Relaxed structures: Fe2AgS3

In Fe2AgS3, one S atom in 12 (4-fold site) was replaced by N or Bi. All runs used one cell of 24 atoms, in which the atoms and the lattice relaxed.

Fe2AgS3 (Cmce), relaxed in r2SCAN:
{"group": "Cmce", "cell": {"a": 10.767, "b": 6.367, "c": 12.602}, "sites": [["Ag", "8f", 0, 0.1491, 0.7893], ["Fe", "16g", 0.1679, 0.1665, 0.5595], ["S", "8f", 0, 0.1932, 0.1098], ["S", "16g", 0.1774, 0.1531, 0.3909]]}

Fe2AgS3 (Cmce), relaxed in PBEsol:
{"group": "Cmce", "cell": {"a": 10.441, "b": 6.271, "c": 12.004}, "sites": [["Ag", "8f", 0, 0.1497, 0.7673], ["Fe", "16g", 0.1639, 0.1688, 0.561], ["S", "8f", 0, 0.1476, 0.096], ["S", "16g", 0.1759, 0.1547, 0.385]]}

Fe2AgS3 (Cmce), relaxed in HSE06:
{"group": "Cmce", "cell": {"a": 10.805, "b": 6.537, "c": 12.645}, "sites": [["Ag", "8f", 0, 0.1332, 0.7969], ["Fe", "16g", 0.1694, 0.1614, 0.5603], ["S", "8f", 0, 0.2147, 0.1148], ["S", "16g", 0.1768, 0.1515, 0.3935]]}

N substituting for S (4-fold site) in Fe2AgS3 (Cmce), 1 in 12, relaxed in r2SCAN:
24
Lattice="5.3006 -3.1439 0.0561 5.3006 3.1439 -0.0561 0 -0.2273 12.4617" pbc="T T T"
Fe 3.543 -1.017 0.823
Fe 7.058 -1.017 0.823
S 3.437 1.023 1.409
S 7.164 1.023 1.409
S 5.301 -1.859 1.617
Ag 5.301 2.168 2.821
Ag 5.301 -0.758 3.93
S 1.951 0.74 4.679
S 8.65 0.74 4.679
N 5.301 1.247 4.982
Fe 3.748 1.85 5.305
Fe 6.853 1.85 5.305
Fe 1.812 0.894 6.783
Fe 8.789 0.894 6.783
S 1.856 -1.101 7.499
S 8.745 -1.101 7.499
S 5.301 -1.387 7.552
Ag 5.301 0.796 8.829
Ag 5.301 -2.443 9.794
S 5.301 1.76 11.114
S 3.452 -1.205 11.155
S 7.15 -1.205 11.155
Fe 3.525 0.834 11.741
Fe 7.076 0.834 11.741

N substituting for S (4-fold site) in Fe2AgS3 (Cmce), 1 in 12, relaxed in PBEsol:
24
Lattice="5.1446 -3.0631 0.0295 5.1446 3.0631 -0.0295 0 -0.1113 12.7195" pbc="T T T"
Fe 3.433 -0.759 0.961
Fe 6.857 -0.759 0.961
S 5.145 -1.835 1.438
S 3.422 1.262 1.563
S 6.868 1.262 1.563
Ag 5.145 2.299 3.125
Ag 5.145 -0.805 3.662
S 1.857 0.626 4.717
S 8.433 0.626 4.717
N 5.145 0.823 5.138
Fe 3.674 1.638 5.377
Fe 6.615 1.638 5.377
Fe 1.734 0.746 6.813
Fe 8.555 0.746 6.813
S 3.369 1.832 7.506
S 6.92 1.832 7.506
S 5.145 -1.531 7.761
Ag 5.145 0.66 8.901
Ag 5.145 -1.945 10.168
S 5.145 1.884 11.03
S 3.343 -0.839 11.546
S 6.946 -0.839 11.546
Fe 3.489 1.177 12.163
Fe 6.8 1.177 12.163

N substituting for S (4-fold site) in Fe2AgS3 (Cmce), 1 in 12, relaxed in HSE06:
24
Lattice="5.3441 -3.2044 0.0395 5.3441 3.2044 -0.0395 0 -0.1656 12.4829" pbc="T T T"
Fe 3.558 -0.988 0.843
Fe 7.13 -0.988 0.843
S 3.474 1.055 1.394
S 7.214 1.055 1.394
S 5.344 -1.768 1.643
Ag 5.344 2.333 2.757
Ag 5.344 -0.607 3.961
S 1.97 0.747 4.712
S 8.719 0.747 4.712
N 5.344 1.519 4.977
Fe 3.751 1.918 5.32
Fe 6.938 1.918 5.32
Fe 1.846 0.854 6.807
Fe 8.843 0.854 6.807
S 5.344 -1.545 7.546
S 1.86 -1.147 7.493
S 8.828 -1.147 7.493
Ag 5.344 0.683 8.795
Ag 5.344 -2.446 9.884
S 5.344 1.758 11.064
S 3.491 -1.118 11.212
S 7.197 -1.118 11.212
Fe 3.541 0.927 11.765
Fe 7.147 0.927 11.765

Bi substituting for S (4-fold site) in Fe2AgS3 (Cmce), 1 in 12, spin-polarized, relaxed in r2SCAN:
24
Lattice="5.8907 -3.3406 -0.1787 5.8907 3.3406 0.1787 0 0.7762 12.8449" pbc="T T T"
Fe 3.945 -1.35 0.69
Fe 7.837 -1.35 0.69
S 5.891 -2.333 1.419
S 3.766 0.77 1.604
S 8.016 0.77 1.604
Ag 5.891 1.924 2.34
Ag 5.891 -0.782 3.438
S 3.869 -1.672 4.767
S 7.912 -1.672 4.767
Bi 5.891 1.481 5.298
Fe 2.219 -0.46 5.673
Fe 9.562 -0.46 5.673
Fe 3.92 -1.608 7.21
Fe 7.861 -1.608 7.21
S 5.891 -0.5 7.711
S 1.99 -0.535 7.919
S 9.792 -0.535 7.919
Ag 5.891 1.494 9.307
Ag 5.891 -1.448 10.169
S 3.793 -0.328 11.21
S 7.989 -0.328 11.21
S 5.891 2.853 11.423
Fe 3.946 1.814 12.087
Fe 7.835 1.814 12.087

Bi substituting for S (4-fold site) in Fe2AgS3 (Cmce), 1 in 12, spin-polarized, relaxed in PBEsol (doubtful: it relaxed to a cell whose proportions differ from the given one's by over 8%):
24
Lattice="5.246 -3.1199 -0.1467 5.246 3.1199 0.1467 0 0.5912 13.0435" pbc="T T T"
Fe 3.535 -1.357 0.407
Fe 6.957 -1.357 0.407
S 3.369 0.622 1.157
S 7.123 0.622 1.157
S 5.246 -2.007 1.568
Ag 5.246 1.815 2.352
Ag 5.246 -0.715 3.656
Bi 5.246 1.669 5.185
S 3.545 -1.559 5.333
S 6.947 -1.559 5.333
Fe 1.991 -0.406 6.103
Fe 8.501 -0.406 6.103
Fe 3.666 -1.595 7.498
Fe 6.826 -1.595 7.498
S 5.246 -0.222 7.793
S 1.95 -0.527 8.178
S 8.542 -0.527 8.178
Ag 5.246 1.404 9.642
Ag 5.246 -1.759 9.789
S 3.457 -0.622 11.345
S 7.035 -0.622 11.345
S 5.246 2.542 11.767
Fe 3.497 1.387 12.072
Fe 6.996 1.387 12.072
